Relaxed structures: ZrW2TiSi4

Biaxial strain was applied to ZrW2TiSi4 in the (001) plane. Positive strain is tensile. Indices refer to the conventional cell of the ordered crystal (Pm). The atoms and the rest of the lattice relaxed, so that the only stress is the imposed one.

ZrW2TiSi4 (Pm), -1.5% biaxial strain in the (001) plane, relaxed in PBE (VASP):
{"group": "Pm", "cell": {"a": 4.851, "b": 3.922, "c": 6.31, "beta": 91.08}, "sites": [["Si", "1a", 0.1477, 0, 0.446], ["Si", "1a", 0.3555, 0, 0.9697], ["Si", "1b", 0.6361, 0.5, 0.0541], ["Si", "1b", 0.8597, 0.5, 0.5298], ["Ti", "1a", 0.6346, 0, 0.3231], ["W", "1b", 0.1347, 0.5, 0.182], ["W", "1b", 0.3695, 0.5, 0.6757], ["Zr", "1a", 0.8622, 0, 0.8196]]}

ZrW2TiSi4 (Pm), -0.75% biaxial strain in the (001) plane, relaxed in PBE (VASP):
{"group": "Pm", "cell": {"a": 4.888, "b": 3.952, "c": 6.257, "beta": 91.06}, "sites": [["Si", "1a", 0.1477, 0, 0.4448], ["Si", "1a", 0.3555, 0, 0.9692], ["Si", "1b", 0.6356, 0.5, 0.0547], ["Si", "1b", 0.8602, 0.5, 0.5302], ["Ti", "1a", 0.6352, 0, 0.3245], ["W", "1b", 0.1356, 0.5, 0.1806], ["W", "1b", 0.3684, 0.5, 0.675], ["Zr", "1a", 0.8619, 0, 0.8211]]}

ZrW2TiSi4 (Pm), +0.75% biaxial strain in the (001) plane, relaxed in PBE (VASP):
{"group": "Pm", "cell": {"a": 4.962, "b": 4.012, "c": 6.163, "beta": 91.09}, "sites": [["Si", "1a", 0.1484, 0, 0.4435], ["Si", "1a", 0.3557, 0, 0.9672], ["Si", "1b", 0.6346, 0.5, 0.0558], ["Si", "1b", 0.8607, 0.5, 0.5307], ["Ti", "1a", 0.6362, 0, 0.3269], ["W", "1b", 0.1373, 0.5, 0.1785], ["W", "1b", 0.3663, 0.5, 0.6736], ["Zr", "1a", 0.861, 0, 0.8238]]}

ZrW2TiSi4 (Pm), +1.5% biaxial strain in the (001) plane, relaxed in PBE (VASP):
{"group": "Pm", "cell": {"a": 4.999, "b": 4.042, "c": 6.118, "beta": 91.1}, "sites": [["Si", "1a", 0.1491, 0, 0.4432], ["Si", "1a", 0.3556, 0, 0.9659], ["Si", "1b", 0.6342, 0.5, 0.0563], ["Si", "1b", 0.8606, 0.5, 0.531], ["Ti", "1a", 0.6369, 0, 0.3279], ["W", "1b", 0.1382, 0.5, 0.1776], ["W", "1b", 0.365, 0.5, 0.6731], ["Zr", "1a", 0.8603, 0, 0.825]]}

ZrW2TiSi4 (Pm), +1.5% biaxial strain in the (001) plane, other dimensions held, relaxed in PBE (VASP):
{"group": "Pm", "cell": {"a": 4.999, "b": 4.042, "c": 6.209, "beta": 91.09}, "sites": [["Si", "1a", 0.1487, 0, 0.4433], ["Si", "1a", 0.3552, 0, 0.9671], ["Si", "1b", 0.634, 0.5, 0.0556], ["Si", "1b", 0.8614, 0.5, 0.5309], ["Ti", "1a", 0.6365, 0, 0.3267], ["W", "1b", 0.1372, 0.5, 0.1791], ["W", "1b", 0.3663, 0.5, 0.6737], ["Zr", "1a", 0.8607, 0, 0.8237]]}
